Relaxed structures: YNdO3

Hydrostatic pressure was applied to YNdO3. The atoms and the lattice relaxed at each pressure.

YNdO3 (P3m1), at 2 GPa, spin-polarized, relaxed in PBE (VASP):
{"group": "P3m1", "cell": {"a": 3.726, "c": 5.959}, "sites": [["Nd", "1c", "2/3", "1/3", 0.2396], ["O", "1a", 0, 0, 0.3632], ["O", "1b", "1/3", "2/3", 0.9959], ["O", "1c", "2/3", "1/3", 0.6561], ["Y", "1a", 0, 0, 0.7453]]}

YNdO3 (P3m1), at 4 GPa, spin-polarized, relaxed in PBE (VASP):
{"group": "P3m1", "cell": {"a": 3.714, "c": 5.909}, "sites": [["Nd", "1c", "2/3", "1/3", 0.2391], ["O", "1a", 0, 0, 0.3628], ["O", "1b", "1/3", "2/3", 0.9954], ["O", "1c", "2/3", "1/3", 0.6562], ["Y", "1a", 0, 0, 0.7465]]}

YNdO3 (P3m1), at 8 GPa, spin-polarized, relaxed in PBE (VASP):
{"group": "P3m1", "cell": {"a": 3.693, "c": 5.817}, "sites": [["Nd", "1c", "2/3", "1/3", 0.2382], ["O", "1a", 0, 0, 0.3619], ["O", "1b", "1/3", "2/3", 0.9945], ["O", "1c", "2/3", "1/3", 0.6567], ["Y", "1a", 0, 0, 0.7487]]}
